Tetragonal Pt5AlGe from first principles

This crystal was derived from Pt5AlSi (P4/mmm) by replacing Si by Ge.

Method
Structure relaxed by r2SCAN in our DFT code. Relaxed separately: the hybrid HSE06 (our DFT code), PBEsol (our DFT code) and the machine-learned potential PET-OMat-S.

Computing times, on virtual CPUs of a shared AMD EPYC server
Method | k-points | One run
r2SCAN (our DFT code) | 9×9×5 | 38 s on 1 CPU
r2SCAN (GPAW) | 9×9×5 | not given
PBEsol (our DFT code) | 9×9×5 | 19 s on 1 CPU
r2SCAN+SOC (our DFT code) | 9×9×5 | 54 s on 1 CPU
MS-PBEl (VASP) | 9×9×5 | not given
HSE06 (our DFT code) | 7×7×4 | 28 s on 4 CPUs
PET-OMat-S | n/a | under 1 s on 1 CPU
One run is the wall time to compute the 7-atom cell from scratch, at fixed geometry with those k-points, plus any analysis of its bands, orbitals and charges, which differs between methods.

A machine-learned potential finds that this structure, once disturbed, distorts and gains at least 6 meV per atom. HSE06 tends to make a metal's bands too wide and its moments too large, so a GGA is often nearer to measurement. The density of states is a broadened average over interpolated bands, and can be 20% or more from the value at the Fermi level itself.

Structure
Tetragonal, P4/mmm (No. 123), with a = 3.929 Å, c = 7.049 Å
Al 1c (1/2, 1/2, 0)
Ge 1b (0, 0, 1/2)
Pt 1a (0, 0, 0), 4i (0, 1/2, 0.274)

Properties
Formation energy (eV/atom): r2SCAN gives −0.601, HSE06 gives −0.731, PBEsol gives −0.574, PET-OMat-S gives −0.561
Volume per atom (Å³): r2SCAN gives 15.54, HSE06 gives 15.43, PBEsol gives 15.36, PET-OMat-S gives 15.95
Bulk modulus (GPa): HSE06 gives 225, PBEsol gives 227, PET-OMat-S gives 193
Density of states at E_F (states/eV per atom): r2SCAN gives 0.43, HSE06 gives 0.32, PBEsol gives 0.46
Shear modulus (GPa): HSE06 gives 91, PBEsol gives 89, PET-OMat-S gives 70
Debye temperature from elasticity (K): HSE06 gives 314, PBEsol gives 310, PET-OMat-S gives 278

It has no band gap in r2SCAN, and the states at the Fermi level are mainly Pt d. It has none in HSE06 either.

Stability
At 0 K, PBEsol finds no imaginary vibration at the zone centre, though PET-OMat-S finds it unstable, with imaginary vibration in a supercell of 28 atoms (down to 36i cm⁻¹).